Relaxed structures: Pd3Sn

Biaxial strain was applied to Pd3Sn in the (100) plane. Positive strain is tensile. The atoms and the rest of the lattice relaxed, so that the only stress is the imposed one.

Pd3Sn (Pmmn), -0.8% biaxial strain in the (100) plane, relaxed in PBEsol (VASP):
{"group": "Pmmn", "origin": 2, "cell": {"a": 4.628, "b": 5.668, "c": 4.743}, "sites": [["Pd", "2b", 0.25, 0.75, 0.6867], ["Pd", "4e", 0.25, 0.0006, 0.1842], ["Sn", "2a", 0.25, 0.25, 0.6867]]}

Pd3Sn (Pmmn), +0.8% biaxial strain in the (100) plane, relaxed in PBEsol (VASP):
{"group": "Pmmn", "origin": 2, "cell": {"a": 4.556, "b": 5.759, "c": 4.82}, "sites": [["Pd", "2b", 0.25, 0.75, 0.6838], ["Pd", "4e", 0.25, 0.0003, 0.1819], ["Sn", "2a", 0.25, 0.25, 0.6849]]}

Pd3Sn (Pmmn), +1.6% biaxial strain in the (100) plane, relaxed in PBEsol (VASP):
{"group": "Pmmn", "origin": 2, "cell": {"a": 4.521, "b": 5.805, "c": 4.858}, "sites": [["Pd", "2b", 0.25, 0.75, 0.6825], ["Pd", "4e", 0.25, 0.5, 0.181], ["Sn", "2a", 0.25, 0.25, 0.6842]]}

Pd3Sn (Pmmn), +1.6% biaxial strain in the (100) plane, other dimensions held, relaxed in PBEsol (VASP):
{"group": "Pmmn", "origin": 2, "cell": {"a": 4.591, "b": 5.805, "c": 4.858}, "sites": [["Pd", "2b", 0.25, 0.75, 0.6841], ["Pd", "4e", 0.25, 0.0002, 0.1823], ["Sn", "2a", 0.25, 0.25, 0.6857]]}
